Relaxed structures: PbTiO3

In PbTiO3, a fraction x of the Ti atoms was replaced by Zr. Every composition used one cell of 10 atoms with 2 of these sites, and the atoms and the lattice relaxed.

PbTiO3 (P4mm), relaxed in r2SCAN (VASP):
{"group": "P4mm", "cell": {"a": 3.863, "c": 4.312}, "sites": [["O", "1a", 0, 0, 0.9942], ["O", "2c", 0, 0.5, 0.4912], ["Pb", "1b", 0.5, 0.5, 0.1292], ["Ti", "1a", 0, 0, 0.5843]]}

Pb2ZrTiO6 (I4mm), relaxed in PBE (CP2K):
{"group": "I4mm", "cell": {"a": 5.72, "c": 8.66}, "sites": [["O", "2a", 0, 0, 0.5121], ["O", "2a", 0, 0, 0.9947], ["O", "8c", 0.2428, 0.2428, 0.746], ["Pb", "4b", 0, 0.5, 0.0623], ["Ti", "2a", 0, 0, 0.7861], ["Zr", "2a", 0, 0, 0.2886]]}

PbZrO3 (P4mm), relaxed in r2SCAN (VASP):
{"group": "P4mm", "cell": {"a": 4.125, "c": 4.282}, "sites": [["O", "1a", 0, 0, 0.0242], ["O", "2c", 0, 0.5, 0.4823], ["Pb", "1b", 0.5, 0.5, 0.1375], ["Zr", "1a", 0, 0, 0.5639]]}
